Relaxed structures: NaOH

Films of NaOH were cut with (010) or (110) faces. Each has the bulk's composition, and bare surfaces. The in-plane lattice was held at the bulk's, and all atoms relaxed.

The (010) surface of NaOH (P21/m), 10.1 Å film, relaxed in PBEsol (GPAW):
18
Lattice="5.6497 0.02 0 -0.9736 3.2652 0 0 0 21.4504" pbc="T T F"
H 2.861 3.03 6.003
O 3.893 0.45 6.692
Na 0.45 1.02 6.755
H 1.373 3.131 7.713
O 0.515 2.812 8.104
Na 3.756 2.116 8.284
H 3.234 0.145 9.825
Na 0.718 1.101 9.851
O 4.147 0.472 9.95
O 0.529 2.814 11.5
Na 3.958 2.184 11.599
H 1.442 3.14 11.626
Na 0.92 1.169 13.166
O 4.161 0.474 13.346
H 3.303 0.154 13.737
Na 4.226 2.265 14.695
O 0.783 2.836 14.759
H 1.815 0.255 15.448

The (110) surface of NaOH (P21/m), 9.4 Å film, relaxed in PBEsol (GPAW):
24
Lattice="5.6497 0.0139 0 -0.9736 4.6973 0 0 0 21.069" pbc="T T F"
H 1.561 1.554 5.735
O 1.313 1.524 6.675
H 3.134 2.867 7.005
Na 0.477 3.788 6.968
Na 4.765 1.027 7.39
O 3.897 3.335 7.408
H 2.362 3.838 8.588
O 1.497 3.991 9.042
Na 1.724 1.536 9.123
O 5.182 1.065 9.675
Na 4.894 3.445 9.673
H 4.257 0.76 9.775
H 3.37 2.002 11.294
O 2.445 1.698 11.394
Na 1.759 4.015 11.396
Na 0.253 1.212 11.946
O -0.494 3.455 12.027
H 4.291 3.621 12.481
Na 2.862 1.736 13.679
O 2.756 4.125 13.661
Na 0.527 3.658 14.101
H 3.519 4.593 14.064
O 0.664 1.224 14.394
H 0.416 1.195 15.334
